Sr2Pd4ZnSi3 (P-4m2)

The starting structure is a calculated one from the Alexandria database (agm004521580).

How was it computed?
We optimised the atoms and lattice with plane-wave r2SCAN in our DFT code, keeping the symmetry. We then ran revTPSS (VASP) on the result. For comparison we relaxed it with PBEsol (our DFT code) and the machine-learned potential SevenNet-l3i5.

Computing times, on virtual CPUs of a shared AMD EPYC server
Method | k-points | One run
r2SCAN (our DFT code) | 7×7×3 | 45 s on 1 CPU
r2SCAN (VASP) | 7×7×3 | not given
PBEsol (our DFT code) | 7×7×3 | 31 s on 1 CPU
revTPSS (VASP) | 7×7×3 | not given
TM (VASP) | 7×7×3 | not given
HSE06 (our DFT code) | 7×7×3 | 56 s on 4 CPUs
HSE03 (our DFT code) | 7×7×3 | 52 s on 4 CPUs
SevenNet-l3i5 | n/a | under 1 s on 1 CPU
One run is the wall time to compute the 10-atom cell from scratch, at fixed geometry with those k-points, plus any analysis of its bands, orbitals and charges, which differs between methods.

The density of states is a broadened average over interpolated bands, and can be 20% or more from the value at the Fermi level itself. The k-mesh alone can make changes of about 3% in the density of states, so its trend here is hardly resolved.

Where are the atoms?
{"space_group": "P-4m2 (No. 115)", "abc_angstrom": [4.35, 4.35, 9.903], "angles": [90, 90, 90], "sites": [["Si", "1d", 0, 0, 0.5], ["Si", "2g", 0.5, 0, 0.1208], ["Zn", "1c", 0.5, 0.5, 0.5], ["Sr", "2g", 0, 0.5, 0.2519], ["Pd", "1a", 0, 0, 0], ["Pd", "1b", 0.5, 0.5, 0], ["Pd", "2g", 0.5, 0, 0.3692]]}

What is known of its stability?
At 0 K, PBEsol finds no imaginary vibration at the zone centre.

What does the calculation predict?
Method | Formation energy (eV/atom) | Bulk modulus (GPa) | Density of states within 0.4 eV of E_F (states/eV per atom)
r2SCAN | −0.731 | n/a | 0.48
PBEsol | −0.738 | 105 | 0.52
SevenNet-l3i5 | −0.702 | 89 | n/a
revTPSS | n/a | n/a | 0.52